Relaxed structures: CsLiI2

In CsLiI2, a fraction x of the Cs atoms was replaced by Rb. Every composition used one cell of 8 atoms with 2 of these sites, and the atoms and the lattice relaxed.

CsLiI2 (Immm), relaxed in vdW-DF (SIESTA):
{"group": "Immm", "cell": {"a": 4.778, "b": 8.294, "c": 17.653}, "sites": [["Cs", "4i", 0, 0, 0.3632], ["I", "4g", 0, 0.2578, 0], ["I", "4j", 0, 0.5, 0.3084], ["Li", "4i", 0, 0, 0.1008]]}

CsRbLi2I4 (Imm2), relaxed in PBEsol (our DFT code):
{"group": "Imm2", "cell": {"a": 4.642, "b": 8.133, "c": 16.811}, "sites": [["Cs", "2a", 0, 0, 0.364], ["I", "2b", 0, 0.5, 0.3058], ["I", "2b", 0, 0.5, 0.6898], ["I", "4d", 0, 0.2603, 0.0022], ["Li", "2a", 0, 0, 0.1019], ["Li", "2a", 0, 0, 0.8993], ["Rb", "2a", 0, 0, 0.6348]]}

CsRbLi2I4 (Imm2), relaxed in vdW-DF (SIESTA):
{"group": "Imm2", "cell": {"a": 4.746, "b": 8.25, "c": 17.322}, "sites": [["Cs", "2a", 0, 0, 0.3644], ["I", "2b", 0, 0.5, 0.3019], ["I", "2b", 0, 0.5, 0.6931], ["I", "4d", 0, 0.259, 0.0023], ["Li", "2a", 0, 0, 0.1034], ["Li", "2a", 0, 0, 0.8978], ["Rb", "2a", 0, 0, 0.6347]]}

RbLiI2 (Immm), relaxed in PBEsol (our DFT code):
{"group": "Immm", "cell": {"a": 4.603, "b": 8.101, "c": 16.458}, "sites": [["I", "4g", 0, 0.2611, 0], ["I", "4j", 0, 0.5, 0.3033], ["Li", "4i", 0, 0, 0.1037], ["Rb", "4i", 0, 0, 0.3664]]}

RbLiI2 (Immm), relaxed in vdW-DF (SIESTA):
{"group": "Immm", "cell": {"a": 4.706, "b": 8.217, "c": 16.956}, "sites": [["I", "4g", 0, 0.2599, 0], ["I", "4j", 0, 0.5, 0.3002], ["Li", "4i", 0, 0, 0.1051], ["Rb", "4i", 0, 0, 0.3667]]}
